Relaxed structures: Ti3TaSi8

In Ti3TaSi8, one Ti atom in 6 (site 1 of 2) was replaced by Zr or Hf. All runs used one cell of 24 atoms, in which the atoms and the lattice relaxed.

Ti3TaSi8 (Cm), relaxed in PBEsol:
{"group": "Cm", "cell": {"a": 7.036, "b": 7.148, "c": 6.947, "beta": 104.66}, "sites": [["Si", "2a", 0.0006, 0, 0.495], ["Si", "2a", 0.1543, 0.5, 0.1264], ["Si", "2a", 0.1583, 0, 0.1238], ["Si", "2a", 0.4968, 0, 0.4949], ["Si", "4b", 0.0965, 0.2504, 0.8863], ["Si", "4b", 0.2494, 0.2484, 0.4971], ["Ta", "2a", 0.3227, 0.5, 0.7902], ["Ti", "2a", 0.3229, 0, 0.7922], ["Ti", "4b", 0.4263, 0.2513, 0.2054]]}

Zr substituting for Ti (site 1 of 2) in Ti3TaSi8 (Cm), 1 in 6, relaxed in PBEsol:
24
Lattice="-7.0743 0 0.0001 0 -7.1646 0 1.7684 3.5823 6.8004" pbc="T T T"
Si -4.463 -5.344 0.74
Si -0.843 -5.341 0.739
Si -4.463 -1.82 0.74
Si -0.843 -1.824 0.739
Ti -6.19 -3.582 1.435
Ta -2.653 -3.582 1.44
Ta -6.192 0 1.447
Zr -2.651 0 1.403
Si 0.882 -5.358 3.425
Si -4.437 -3.582 3.432
Si -0.869 -3.582 3.438
Si 0.882 -1.807 3.425
Si -2.653 -1.804 3.458
Si -4.432 0 3.471
Si -0.873 0 3.479
Si -2.653 1.804 3.458
Ti -4.425 -1.802 5.398
Ti -0.88 -1.787 5.409
Ti -4.425 1.802 5.398
Ti -0.88 1.787 5.409
Si -2.661 -3.582 5.934
Si 0.893 -3.582 5.942
Si -2.671 0 5.928
Si 0.903 0 5.918

Hf substituting for Ti (site 1 of 2) in Ti3TaSi8 (Cm), 1 in 6, relaxed in PBEsol:
24
Lattice="-7.0678 0 -0.0002 0 -7.1613 0 1.7671 3.5806 6.7855" pbc="T T T"
Si -4.455 -5.345 0.744
Si -0.846 -5.342 0.743
Si -4.455 -1.816 0.744
Si -0.846 -1.82 0.743
Ti -6.184 -3.581 1.432
Ta -2.651 -3.581 1.435
Ta -6.186 0 1.442
Hf -2.649 0 1.398
Si 0.882 -5.356 3.417
Si -4.432 -3.581 3.425
Si -0.868 -3.581 3.43
Si -2.65 -1.799 3.444
Si 0.882 -1.805 3.417
Si -2.65 1.799 3.444
Si -4.424 0 3.456
Si -0.876 0 3.464
Ti -4.419 -1.8 5.387
Ti -0.88 -1.786 5.396
Ti -4.419 1.8 5.387
Ti -0.88 1.786 5.396
Si -2.654 -3.581 5.925
Si 0.888 -3.581 5.932
Si -2.667 0 5.918
Si 0.9 0 5.906
